Relaxed structures: YAuAgIn

The outermost plane of Ag on both faces of a (110) film of YAuAgIn was replaced by Cu, Pd or Cd. The film has 16 atoms in its cell. They relaxed, at the in-plane lattice that an earlier step gave it.

A (110) film of YAuAgIn, about 10 Å thick, relaxed in PBEsol:
16
Lattice="6.8759 0 0 0 4.862 0 0 0 20.2936" pbc="T T F"
Ag 5.523 0 5.988
In 0.034 2.431 6.506
Au 1.79 0 6.59
Y 3.571 2.431 6.568
Y 6.638 0 8.742
Ag 1.672 2.431 8.934
In 3.335 0 8.993
Au 4.94 2.431 9.113
Au 1.502 0 11.181
In 6.772 2.431 11.301
Ag 5.11 0 11.36
Y 3.2 2.431 11.551
Y 0.134 0 13.725
Au 5.228 2.431 13.704
In 3.472 0 13.788
Ag 2.085 2.431 14.306

A (110) film of YAuAgIn, about 10 Å thick, relaxed in r2SCAN:
16
Lattice="6.8759 0 0 0 4.862 0 0 0 20.2936" pbc="T T F"
Ag 5.617 0 5.794
In 0.096 2.431 6.387
Au 1.819 0 6.512
Y 3.627 2.431 6.517
Y 6.562 0 8.658
Ag 1.64 2.431 8.917
In 3.274 0 8.99
Au 4.868 2.431 9.144
Au 1.43 0 11.149
In 6.712 2.431 11.304
Ag 5.078 0 11.377
Y 3.124 2.431 11.636
Y 0.189 0 13.776
Au 5.257 2.431 13.781
In 3.534 0 13.907
Ag 2.179 2.431 14.5

A (110) film of YAuAgIn, about 10 Å thick, with Cu for the outermost Ag, relaxed in PBEsol:
16
Lattice="6.8759 0 0 0 4.862 0 0 0 21.3204" pbc="T T F"
Cu 5.935 0 6.555
In 6.825 2.431 7.043
Au 1.768 0 7.095
Y 3.58 2.431 7.115
Y 6.542 0 9.228
Ag 1.601 2.431 9.444
In 3.27 0 9.493
Au 4.858 2.431 9.681
Au 1.42 0 11.639
In 6.708 2.431 11.828
Ag 5.039 0 11.877
Y 3.104 2.431 12.092
Y 0.143 0 14.205
Au 5.205 2.431 14.225
In 3.387 0 14.277
Cu 2.497 2.431 14.765

A (110) film of YAuAgIn, about 10 Å thick, with Cu for the outermost Ag, relaxed in r2SCAN:
16
Lattice="6.8759 0 0 0 4.862 0 0 0 21.3204" pbc="T T F"
Cu 6.027 0 6.426
In 6.861 2.431 6.945
Au 1.817 0 7.018
Y 3.612 2.431 7.046
Y 6.483 0 9.16
Ag 1.576 2.431 9.422
In 3.214 0 9.497
Au 4.79 2.431 9.692
Au 1.352 0 11.628
In 6.652 2.431 11.823
Ag 5.014 0 11.898
Y 3.045 2.431 12.161
Y 0.174 0 14.274
Au 5.255 2.431 14.302
In 3.423 0 14.375
Cu 2.589 2.431 14.895

A (110) film of YAuAgIn, about 10 Å thick, with Pd for the outermost Ag, relaxed in PBEsol:
16
Lattice="6.8759 0 0 0 4.862 0 0 0 21.3204" pbc="T T F"
Y 3.5 2.431 6.893
In 6.835 2.431 7.009
Au 1.73 0 7.181
Pd 5.184 0 7.275
Ag 1.763 2.431 9.295
Au 5.087 2.431 9.349
In 3.449 0 9.506
Y 6.832 0 9.494
In 0.011 2.431 11.815
Y 3.394 2.431 11.827
Au 1.649 0 11.971
Ag 5.201 0 12.025
Pd 1.746 2.431 14.045
Au 5.168 2.431 14.139
In 3.397 0 14.311
Y 0.062 0 14.428

A (110) film of YAuAgIn, about 10 Å thick, with Pd for the outermost Ag, relaxed in r2SCAN:
16
Lattice="6.8759 0 0 0 4.862 0 0 0 21.3204" pbc="T T F"
Y 3.499 2.431 6.825
In 6.837 2.431 6.92
Au 1.696 0 7.111
Pd 5.227 0 7.21
Ag 1.756 2.431 9.258
Au 5.088 2.431 9.311
In 3.447 0 9.448
Y 6.83 0 9.499
Y 3.392 2.431 11.821
In 0.009 2.431 11.873
Au 1.65 0 12.01
Ag 5.194 0 12.063
Pd 1.789 2.431 14.11
Au 5.134 2.431 14.21
In 3.399 0 14.4
Y 0.061 0 14.496

A (110) film of YAuAgIn, about 10 Å thick, with Cd for the outermost Ag, relaxed in PBEsol:
16
Lattice="6.8759 0 0 0 4.862 0 0 0 21.3204" pbc="T T F"
Cd 5.409 0 6.297
Y 3.482 2.431 7.032
Au 1.762 0 7.142
In 6.867 2.431 7.065
Y 6.742 0 9.352
In 3.389 0 9.499
Ag 1.706 2.431 9.451
Au 5.023 2.431 9.51
Au 1.585 0 11.811
In 6.827 2.431 11.822
Ag 5.144 0 11.869
Y 3.304 2.431 11.968
Au 5.2 2.431 14.178
Y 0.044 0 14.288
In 3.43 0 14.255
Cd 1.971 2.431 15.023

A (110) film of YAuAgIn, about 10 Å thick, with Cd for the outermost Ag, relaxed in r2SCAN:
16
Lattice="6.8759 0 0 0 4.862 0 0 0 21.3204" pbc="T T F"
Cd 5.455 0 6.119
Y 3.501 2.431 6.949
In 6.866 2.431 6.995
Au 1.747 0 7.1
Y 6.726 0 9.33
Ag 1.713 2.431 9.416
In 3.37 0 9.491
Au 5 2.431 9.476
Au 1.562 0 11.845
In 6.808 2.431 11.829
Ag 5.151 0 11.904
Y 3.288 2.431 11.99
Au 5.185 2.431 14.22
In 3.428 0 14.325
Y 0.063 0 14.372
Cd 2.017 2.431 15.201
